Computed properties of MoRh2Zn (I4/mmm)

This crystal was built from TaRh2Zn (I4/mmm) by replacing Ta by Mo.

How was it computed?
Our DFT code relaxed the cell in r2SCAN, with our DFT code's soft PAW datasets, plane waves to 500 eV, Gaussian smearing of 0.1 eV. A copy was also relaxed with PBEsol (our DFT code).

Computing times, on virtual CPUs of a shared AMD EPYC server
Method | k-points | One run
r2SCAN (our DFT code) | 12×12×12 | 49 s on 1 CPU
PBEsol (our DFT code) | 12×12×12 | 27 s on 1 CPU
M11-L (VASP) | 12×12×12 | not given
revTPSS (VASP) | 12×12×12 | not given
HSE06 (our DFT code) | 10×10×10 | 33 s on 6 CPUs
PBEsol+DMFT (w2dynamics) | 16×16×16 | not given
One run is the wall time to compute the 4-atom cell from scratch, at fixed geometry with those k-points, plus any analysis of its bands, orbitals and charges, which differs between methods. DMFT's k-points and times are for primitive cells, which can have fewer atoms, and one run covers its bands and all the iterations of its loop.

The plasma energy is the unscreened one, from the bands' slopes on the Fermi surface, which was sampled on a fine grid of its own, and not on the k-mesh. It is not the plasmon's energy, which is shifted by transitions between bands. Among metals that have been measured, Drude fits to optical data mostly come within 10% of such values for simple and noble metals. They are up to about 40% lower for transition metals and their compounds, and lower still for strongly correlated ones. The mean over directions is a root mean square. The resistivity is only the part that phonons cause in a perfect, ordered crystal, by the Boltzmann equation with harmonic phonons and no thermal expansion. In tests, half of 74 compounds measured 1.1 to 2 times r2SCAN's value, or 1.2 to 2.1 times PBEsol's, in part from their defects. A quarter measured more, carbides often several times as much, and a few about a third less than was computed. The mean over directions is the inverse of the mean conductivity, and is near a polycrystal's value.

Where are the atoms?
The crystal is tetragonal (I4/mmm). Its primitive cell in POSCAR format:
MoRh2Zn
1.0
-1.9541 1.9541 3.6674
1.9541 -1.9541 3.6674
1.9541 1.9541 -3.6674
Zn Rh Mo
1 2 1
Direct
0.5 0.5 0
0.75 0.25 0.5
0.25 0.75 0.5
0 0 0

What is known of its stability?
At 0 K, r2SCAN finds no imaginary vibration in a supercell of 500 atoms.

What does the calculation predict?
Property | r2SCAN | PBEsol
Formation energy (eV/atom) | −0.251 | −0.225
Volume per atom (Å³) | 14.00 | 13.79
Resistivity from phonons at 300 K (mean over directions), in μΩ cm | 23.2 | 22.5
Drude plasma energy (mean over directions), in eV | 3.99 | 4.11

It has no band gap in r2SCAN, and the states at the Fermi level are mainly Mo d and Rh d. It has none in HSE06 either. Dynamical mean-field theory (PBEsol+DMFT in w2dynamics; U = 3.2 eV and J = 0.53 eV on Mo d; U = 4.5 eV and J = 0.67 eV on Rh d) describes the paramagnet at 600 K. Such results depend on U and J. The paramagnet is a Fermi liquid. It has a mass enhancement of 1.2 and no large unscreened d moment.